Relaxed structures: Nb

Hydrostatic pressure was applied to Nb. The atoms and the lattice relaxed at each pressure.

Nb (Im-3m), at 1.5 GPa, relaxed in PBEsol (Quantum ESPRESSO):
{"group": "Im-3m", "cell": {"a": 3.263}, "sites": [["Nb", "2a", 0, 0, 0]]}

Nb (Im-3m), at 1.5 GPa, relaxed in PBE (VASP):
{"group": "Im-3m", "cell": {"a": 3.3}, "sites": [["Nb", "2a", 0, 0, 0]]}

Nb (Im-3m), at 1.5 GPa, relaxed in r2SCAN (GPAW):
{"group": "Im-3m", "cell": {"a": 3.295}, "sites": [["Nb", "2a", 0, 0, 0]]}

Nb (Im-3m), at 3 GPa, relaxed in PBE (VASP):
{"group": "Im-3m", "cell": {"a": 3.291}, "sites": [["Nb", "2a", 0, 0, 0]]}

Nb (Im-3m), at 3 GPa, relaxed in r2SCAN (GPAW):
{"group": "Im-3m", "cell": {"a": 3.286}, "sites": [["Nb", "2a", 0, 0, 0]]}

Nb (Im-3m), at 6 GPa, relaxed in PBE (VASP):
{"group": "Im-3m", "cell": {"a": 3.274}, "sites": [["Nb", "2a", 0, 0, 0]]}

Nb (Im-3m), at 6 GPa, relaxed in r2SCAN (GPAW):
{"group": "Im-3m", "cell": {"a": 3.269}, "sites": [["Nb", "2a", 0, 0, 0]]}
